Computed properties of HfW4S10 (C2/m)

HfW4S10 was derived from HfSn4S10 (C2/m; itself made from SnS2 by substitution) by replacing Sn by W.

Our DFT code relaxed the cell in r2SCAN+rVV10, with our DFT code's soft PAW datasets, plane waves to 500 eV, Gaussian smearing of 0.02 eV. A copy was also relaxed with rVV10 (our DFT code).

Computing times, on virtual CPUs of a shared Intel Xeon server
Method | k-points | One run
r2SCAN+rVV10 (our DFT code) | 6×3×6 | 2.3 min on 2 CPUs
rVV10 (our DFT code) | 6×3×6 | 1.9 min on 1 CPU
rMS-RPBEl (VASP) | 6×3×6 | not given
r2SCAN+rVV10+SOC (our DFT code) | 6×3×6 | 3 min on 4 CPUs
HSE06 (our DFT code) | 4×2×4 | 2.7 min on 2 CPUs
One run is the wall time to compute the 15-atom cell from scratch, at fixed geometry with those k-points, plus any analysis of its bands, orbitals and charges, which differs between methods.

A machine-learned potential finds that this structure, once disturbed, distorts and gains at least 20 meV per atom. The formation energy's elemental references include the S8 molecule.

The crystal is monoclinic (C2/m). Its primitive cell in POSCAR format:
HfW4S10
1.0
0 3.2951 0
-1.5832 0 8.3269
10.4455 -1.6475 0.2174
S W Hf
10 4 1
Direct
0.776 0.16 0.5519
0.4106 0.4327 0.8211
0.189 0.3932 0.378
0.811 0.6068 0.622
0.5894 0.5673 0.1789
0.224 0.84 0.4481
0.976 0.7854 0.952
0.6119 0.9891 0.2237
0.3881 0.0109 0.7763
0.024 0.2146 0.048
0.8124 0.8893 0.6249
0.1876 0.1107 0.3751
0.6126 0.2741 0.2251
0.3874 0.7259 0.7749
0 0.5 0

Hf has 6 S at 2.49 to 2.55 Å.

Property | r2SCAN+rVV10 | rVV10
Formation energy (eV/atom) | −0.985 | −0.895
Volume per atom (Å³) | 19.18 | 19.65
Bulk modulus (GPa) | n/a | 49
Shear modulus (GPa) | n/a | 30
Highest TO phonon at Γ (cm⁻¹) | 435 | 411

It has no band gap in r2SCAN+rVV10.

At 0 K, r2SCAN+rVV10 finds no imaginary vibration at the zone centre.